Computed properties of FePt4AgGa2 (P4/mmm)

This crystal was modelled from FeRh4CuGa2 (P4/mmm) by replacing Cu by Ag, then replacing Rh by Pt.

PBEsol: plane-wave DFT (VASP), gave the structure
MACE-MPA-0: machine-learned potential, relaxed for itself
r2SCAN: meta-GGA DFT (VASP), at the PBEsol geometry

Computing times, on virtual CPUs of a shared AMD EPYC server
Method | k-points | One run
PBEsol (VASP) | 9×9×6 | not given
r2SCAN (VASP) | 9×9×6 | not given
SCAN+rVV10 (VASP) | 9×9×6 | not given
MACE-MPA-0 | n/a | under 1 s on 1 CPU
PBEsol+DMFT (w2dynamics) | 10×10×6 | 10 min on 8 CPUs
One run is the wall time to compute the 8-atom cell from scratch, at fixed geometry with those k-points, plus any analysis of its bands, orbitals and charges, which differs between methods. DMFT's k-points and times are for primitive cells, which can have fewer atoms, and one run covers its bands and all the iterations of its loop.

The cell's proportions changed by 25% as it relaxed. The anisotropy is the energy with the spins across an axis, as a mean over such directions, less that with them along it. Here that axis is the crystal's main axis of symmetry. It is the spin-orbit part alone, with no dipolar or shape energy, for a perfectly ordered crystal at 0 K, from the magnetic force theorem on a finer k-mesh than the one listed (in the first method, 16×16×9). In tests on 17 metals, PBEsol gave the measured sign for 16, but came within a factor of two for only 10. Bulk FePt4AgGa2 was computed with parallel spins. At its relaxed geometry under PBEsol, one antiparallel start ends about 45 meV per magnetic atom lower, so the moment, gap and stability given are not the ground state's.

Property | PBEsol | MACE-MPA-0 | r2SCAN
Formation energy (eV/atom) | −0.356 | −0.379 | n/a
Spin moment per atom (μB) | 0.44 | n/a | 0.46
Volume per atom (Å³) | 14.58 | 15.20 | n/a
Magnetocrystalline anisotropy (positive for an easy axis), in meV/atom | −0.556 | n/a | n/a

It has no band gap in PBEsol, and the states at the Fermi level are mainly Fe d and Pt d. Dynamical mean-field theory (PBEsol+DMFT in w2dynamics; U = 6.6 eV and J = 0.82 eV on Fe d) describes the paramagnet at 600 K. Such results depend on U and J. The paramagnet is a metal whose carriers scatter strongly off the large moments of Fe, so no mass enhancement is given. It has unscreened d moments of up to 2.8 μB.

At 0 K, MACE-MPA-0 finds no imaginary vibration in a supercell of 32 atoms.

The crystal is tetragonal, P4/mmm (No. 123), with a = 3.993 Å, c = 7.317 Å. Its sites are Fe 1a (0, 0, 0); Ag 1d (1/2, 1/2, 1/2); Ga 1b (0, 0, 1/2), 1c (1/2, 1/2, 0); Pt 4i (0, 1/2, 0.233).